Relaxed structures: PtSSe

The S and Se atoms of PtSSe were arranged in different patterns on the sites that they share. All patterns used one cell of 12 atoms with 8 of these sites, and the atoms and the lattice relaxed.

PtSSe (P3m1), P3m1 order with 25% unlike pairs, relaxed in PBE+D3(BJ):
{"group": "P3m1", "cell": {"a": 3.675, "c": 18.968}, "sites": [["Pt", "1c", "2/3", "1/3", 0.2464], ["Pt", "1c", "2/3", "1/3", 0.4957], ["Pt", "1c", "2/3", "1/3", 0.7607], ["Pt", "1c", "2/3", "1/3", 0.9972], ["S", "1a", 0, 0, 0.0585], ["S", "1a", 0, 0, 0.8231], ["S", "1b", "1/3", "2/3", 0.4332], ["S", "1b", "1/3", "2/3", 0.9359], ["Se", "1a", 0, 0, 0.3164], ["Se", "1a", 0, 0, 0.565], ["Se", "1b", "1/3", "2/3", 0.1764], ["Se", "1b", "1/3", "2/3", 0.6915]]}

PtSSe (P3m1), P3m1 order with 50% unlike pairs, relaxed in PBE+D3(BJ):
{"group": "P3m1", "cell": {"a": 3.678, "c": 4.71}, "sites": [["Pt", "1c", "2/3", "1/3", 0.9614], ["S", "1a", 0, 0, 0.7108], ["Se", "1b", "1/3", "2/3", 0.2397]]}

PtSSe (P-3m1), P-3m1 order with 25% unlike pairs, relaxed in PBE+D3(BJ):
{"group": "P-3m1", "cell": {"a": 3.675, "c": 9.514}, "sites": [["Pt", "2c", 0, 0, 0.236], ["S", "2d", "1/3", "2/3", 0.1117], ["Se", "2d", "1/3", "2/3", 0.6262]]}

PtSSe (P-3m1), P-3m1 order with 12% unlike pairs, relaxed in PBE+D3(BJ):
{"group": "P-3m1", "cell": {"a": 3.674, "c": 18.962}, "sites": [["Pt", "2c", 0, 0, 0.1322], ["Pt", "2c", 0, 0, 0.3817], ["S", "2d", "1/3", "2/3", 0.4431], ["S", "2d", "1/3", "2/3", 0.6795], ["Se", "2d", "1/3", "2/3", 0.2024], ["Se", "2d", "1/3", "2/3", 0.938]]}
